Relaxed structures: Ga4Al2Sb3As3

Films of Ga4Al2Sb3As3 with (010) faces were cut to different thicknesses. Each has the bulk's composition, and bare surfaces. Indices refer to the conventional cell of the ordered crystal (Cm). On the hexagonal axes of the simpler crystal in which Al and Ga aren't told apart, (010) is of the type {11-20}. The in-plane lattice was held at the bulk's, and all atoms relaxed.

Ga4Al2Sb3As3 (Cm), relaxed in PBEsol (VASP):
{"group": "Cm", "cell": {"a": 7.241, "b": 12.541, "c": 7.248, "beta": 109.43}, "sites": [["Al", "4b", 0.3392, 0.3332, 0.0175], ["As", "2a", 0.4576, 0, 0.3727], ["As", "4b", 0.459, 0.3332, 0.3769], ["Ga", "2a", 0.3281, 0.5, 0.4857], ["Ga", "2a", 0.3377, 0, 0.0134], ["Ga", "4b", 0.3287, 0.1661, 0.4857], ["Sb", "2a", 0.4583, 0.5, 0.8727], ["Sb", "4b", 0.4573, 0.166, 0.8726]]}

The (010) surface of Ga4Al2Sb3As3 (Cm), 6.3 Å film, relaxed in PBEsol (VASP):
12
Lattice="7.2479 0.0017 0 -2.4103 6.8279 0 0 0 17.1842" pbc="T T F"
Sb 0.777 0.355 6.144
As 3.193 3.677 6.37
Al 5.365 4.654 6.879
Ga 3.114 1.297 6.968
As 4.623 0.15 8.592
Ga -0.228 0.905 8.592
Sb -0.194 3.568 8.592
Ga 2.336 4.439 8.592
Ga 3.114 1.297 10.216
Al 5.365 4.654 10.306
As 3.193 3.677 10.814
Sb 0.777 0.355 11.041

The (010) surface of Ga4Al2Sb3As3 (Cm), 12.5 Å film, relaxed in PBEsol (VASP):
24
Lattice="7.2479 0.0017 0 -2.4103 6.8279 0 0 0 23.4563" pbc="T T F"
Sb 0.766 0.381 6.011
As 3.137 3.711 6.496
Al 5.283 4.764 6.964
Ga 2.993 1.332 7.105
Ga 6.873 1.019 8.338
Sb -0.295 3.627 8.618
Ga 2.196 4.528 8.634
As 4.545 0.216 8.659
Sb 0.881 0.245 10.538
Ga 3.39 1.121 10.707
As 3.291 3.64 10.71
Al 5.619 4.447 10.761
As 4.496 0.226 12.747
Al 6.824 1.033 12.696
Ga 2.185 4.535 12.75
Sb -0.324 3.658 12.918
Sb 0.91 0.213 14.838
Ga 3.401 1.114 14.822
As 3.339 3.63 14.797
Ga 5.668 4.433 15.118
Ga 1.788 4.746 16.351
Al 6.488 1.35 16.492
As 4.342 0.297 16.96
Sb -0.439 3.795 17.445

The (010) surface of Ga4Al2Sb3As3 (Cm), 18.8 Å film, relaxed in PBEsol (VASP):
36
Lattice="7.2479 0.0017 0 -2.4103 6.8279 0 0 0 29.7283" pbc="T T F"
Sb 0.741 0.411 6.021
As 3.1 3.722 6.522
Al 5.252 4.783 6.929
Ga 2.97 1.342 7.137
Ga 6.851 1.034 8.357
Sb -0.315 3.646 8.552
As 4.522 0.231 8.706
Ga 2.174 4.54 8.669
Sb 0.855 0.268 10.56
Al 5.58 4.47 10.665
Ga 3.366 1.137 10.759
As 3.261 3.657 10.752
Al 6.801 1.065 12.72
As 4.483 0.236 12.81
Sb -0.336 3.68 12.778
Ga 2.159 4.545 12.812
Sb 0.861 0.262 14.864
Ga 3.359 1.138 14.864
As 3.291 3.66 14.864
Ga 5.597 4.495 14.864
As 4.483 0.236 16.918
Ga 2.159 4.545 16.916
Al 6.801 1.065 17.008
Sb -0.336 3.68 16.95
Ga 3.366 1.137 18.97
As 3.261 3.657 18.976
Al 5.58 4.47 19.063
Sb 0.855 0.268 19.168
As 4.522 0.231 21.022
Ga 2.174 4.54 21.06
Sb -0.315 3.646 21.177
Ga 6.851 1.034 21.371
Ga 2.97 1.342 22.591
Al 5.252 4.783 22.8
As 3.1 3.722 23.206
Sb 0.741 0.411 23.707
